Relaxed structures: Nb2PtPd9

One point defect at a time was put into Nb2PtPd9: Pt-on-Nb antisite; Pt-on-Pd antisite (site 3 of 4). The perfect cell has 24 atoms. Its lattice was held, and the atoms relaxed.

A neutral Pt-on-Nb antisite in Nb2PtPd9 (P4/mmm), 24-atom cell, relaxed in r2SCAN:
{"group": "I4mm", "cell": {"a": 5.566, "c": 23.567}, "sites": [["Nb", "2a", 0, 0, 0.3375], ["Nb", "2a", 0, 0, 0.6587], ["Nb", "2a", 0, 0, 0.832], ["Pd", "4b", 0, 0.5, 0.1689], ["Pd", "4b", 0, 0.5, 0.3327], ["Pd", "4b", 0, 0.5, 0.4991], ["Pd", "8c", 0.2485, 0.2485, 0.5855], ["Pd", "8c", 0.2488, 0.2488, 0.7516], ["Pd", "8c", 0.2497, 0.2497, 0.9136], ["Pt", "2a", 0, 0, 0.1658], ["Pt", "2a", 0, 0, 0.5018], ["Pt", "2a", 0, 0, 0.9999]]}

A neutral Pt-on-Nb antisite in Nb2PtPd9 (P4/mmm), 24-atom cell, relaxed in PBEsol:
{"group": "I4mm", "cell": {"a": 5.528, "c": 23.389}, "sites": [["Nb", "2a", 0, 0, 0.3371], ["Nb", "2a", 0, 0, 0.6601], ["Nb", "2a", 0, 0, 0.8325], ["Pd", "4b", 0, 0.5, 0.1684], ["Pd", "4b", 0, 0.5, 0.3329], ["Pd", "4b", 0, 0.5, 0.4992], ["Pd", "8c", 0.2488, 0.2488, 0.5852], ["Pd", "8c", 0.2489, 0.2489, 0.7513], ["Pd", "8c", 0.2498, 0.2498, 0.9141], ["Pt", "2a", 0, 0, 0.1655], ["Pt", "2a", 0, 0, 0.5019], ["Pt", "2a", 0, 0, 0]]}

A neutral Pt-on-Pd antisite (site 3 of 4) in Nb2PtPd9 (P4/mmm), 24-atom cell, relaxed in r2SCAN:
{"group": "I4mm", "cell": {"a": 5.566, "c": 23.567}, "sites": [["Nb", "4b", 0, 0.5, 0.1624], ["Nb", "4b", 0, 0.5, 0.3378], ["Pd", "2a", 0, 0, 0.3319], ["Pd", "2a", 0, 0, 0.5001], ["Pd", "2a", 0, 0, 0.6686], ["Pd", "2a", 0, 0, 0.8312], ["Pd", "2a", 0, 0, 0.9997], ["Pd", "8c", 0.2495, 0.2495, 0.5861], ["Pd", "8c", 0.2498, 0.2498, 0.2503], ["Pd", "8c", 0.2499, 0.2499, 0.9136], ["Pt", "2a", 0, 0, 0.1683], ["Pt", "4b", 0, 0.5, 0.4998]]}

A neutral Pt-on-Pd antisite (site 3 of 4) in Nb2PtPd9 (P4/mmm), 24-atom cell, relaxed in PBEsol:
{"group": "I4mm", "cell": {"a": 5.528, "c": 23.389}, "sites": [["Nb", "4b", 0, 0.5, 0.1627], ["Nb", "4b", 0, 0.5, 0.3375], ["Pd", "2a", 0, 0, 0.3322], ["Pd", "2a", 0, 0, 0.5], ["Pd", "2a", 0, 0, 0.6682], ["Pd", "2a", 0, 0, 0.8316], ["Pd", "2a", 0, 0, 0.9997], ["Pd", "8c", 0.2496, 0.2496, 0.5857], ["Pd", "8c", 0.2498, 0.2498, 0.2503], ["Pd", "8c", 0.2499, 0.2499, 0.914], ["Pt", "2a", 0, 0, 0.168], ["Pt", "4b", 0, 0.5, 0.4999]]}
